Relaxed structures: Ag

Superlattices of Ag and Pt were built with (100) interfaces. Each has n planes of Ag and then n of Pt, and n was varied. Each stands free: its atoms and lattice relaxed, so the two kinds of layer share one in-plane lattice. The two pure crystals are given unstrained, in the same structure.

AgPt (P4/mmm), 1 + 1 superlattice, relaxed in PBE (VASP):
{"group": "P4/mmm", "cell": {"a": 2.786, "c": 4.268}, "sites": [["Ag", "1b", 0, 0, 0.5], ["Pt", "1c", 0.5, 0.5, 0]]}

AgPt (Pmmn), 2 + 2 superlattice, relaxed in PBE (VASP):
{"group": "Pmmn", "origin": 2, "cell": {"a": 2.8, "b": 4.093, "c": 5.777}, "sites": [["Ag", "2b", 0.25, 0.75, 0.376], ["Pt", "2b", 0.25, 0.75, 0.8877]]}

AgPt (Pmmm), 3 + 3 superlattice, relaxed in PBE (VASP):
{"group": "Pmmm", "cell": {"a": 2.827, "b": 4.029, "c": 8.698}, "sites": [["Ag", "1d", 0.5, 0, 0.5], ["Ag", "2r", 0, 0.5, 0.3286], ["Pt", "1e", 0, 0.5, 0], ["Pt", "2s", 0.5, 0, 0.1586]]}

AgPt (Pmmn), 4 + 4 superlattice, relaxed in PBE (VASP):
{"group": "Pmmn", "origin": 2, "cell": {"a": 2.834, "b": 3.987, "c": 11.698}, "sites": [["Ag", "2b", 0.25, 0.75, 0.3068], ["Ag", "2b", 0.25, 0.75, 0.5664], ["Pt", "2b", 0.25, 0.75, 0.0617], ["Pt", "2b", 0.25, 0.75, 0.8215]]}
